Monoclinic VMoAlGe3 from first principles

VMoAlGe3 was derived from MoGe2 (I4/mmm) by making a 2 + 2 superlattice of Mo and V (110) planes, then replacing 25% of the Ge by Si in an ordered pattern, then replacing Si by Al.

Our DFT code relaxed the cell in r2SCAN, with our DFT code's soft PAW datasets, plane waves to 500 eV, Gaussian smearing of 0.1 eV. That geometry also served for the hybrid HSE06 (our DFT code). A copy was also relaxed with PBEsol (VASP).

Computing times, on virtual CPUs of a shared AMD EPYC server
Method | k-points | One run
r2SCAN (our DFT code) | 7×7×3 | 2.2 min on 1 CPU
r2SCAN (GPAW) | 7×7×3 | not given
PBEsol (VASP) | 7×7×3 | not given
TASK (VASP) | 7×7×3 | not given
r2SCAN+SOC (our DFT code) | 7×7×3 | 3.1 min on 2 CPUs
HSE06 (our DFT code) | 7×7×3 | 3.7 min on 6 CPUs
One run is the wall time to compute the 12-atom cell from scratch, at fixed geometry with those k-points, plus any analysis of its bands, orbitals and charges, which differs between methods.

HSE06 tends to make a metal's bands too wide and its moments too large, so a GGA is often nearer to measurement. The density of states is a broadened average over interpolated bands, and can be 20% or more from the value at the Fermi level itself.

data_VMoAlGe3
_symmetry_space_group_name_H-M 'Cm'
_symmetry_Int_Tables_number 8
_cell_length_a 8.295
_cell_length_b 4.619
_cell_length_c 9.244
_cell_angle_alpha 90
_cell_angle_beta 90.28
_cell_angle_gamma 90
loop_
_atom_site_label
_atom_site_fract_x
_atom_site_fract_y
_atom_site_fract_z
Ge1 0.3483 0 0.0011
Al1 0.3289 0 0.4999
Ge2 0.837 0 0.251
Ge3 0.8366 0 0.7495
Al2 0.6716 0 0.9993
Ge4 0.6539 0 0.4985
Ge5 0.162 0 0.2473
Ge6 0.1627 0 0.7534
V1 0.9998 0 0.0044
Mo1 0.9992 0 0.4975
V2 0.5002 0 0.2468
Mo2 0.4998 0 0.7513

Formation energy (eV/atom): r2SCAN gives −0.125, PBEsol gives −0.225
Volume per atom (Å³): r2SCAN gives 14.76, PBEsol gives 14.60
Density of states within 0.4 eV of E_F (states/eV per atom): r2SCAN gives 0.48, HSE06 gives 0.35, PBEsol gives 0.52

It has no band gap in r2SCAN, and the states at the Fermi level are mainly V d and Mo d. It has none in HSE06 either.

At 0 K, the machine-learned potential MACE-MPA-0 finds no imaginary vibration in a supercell of 48 atoms.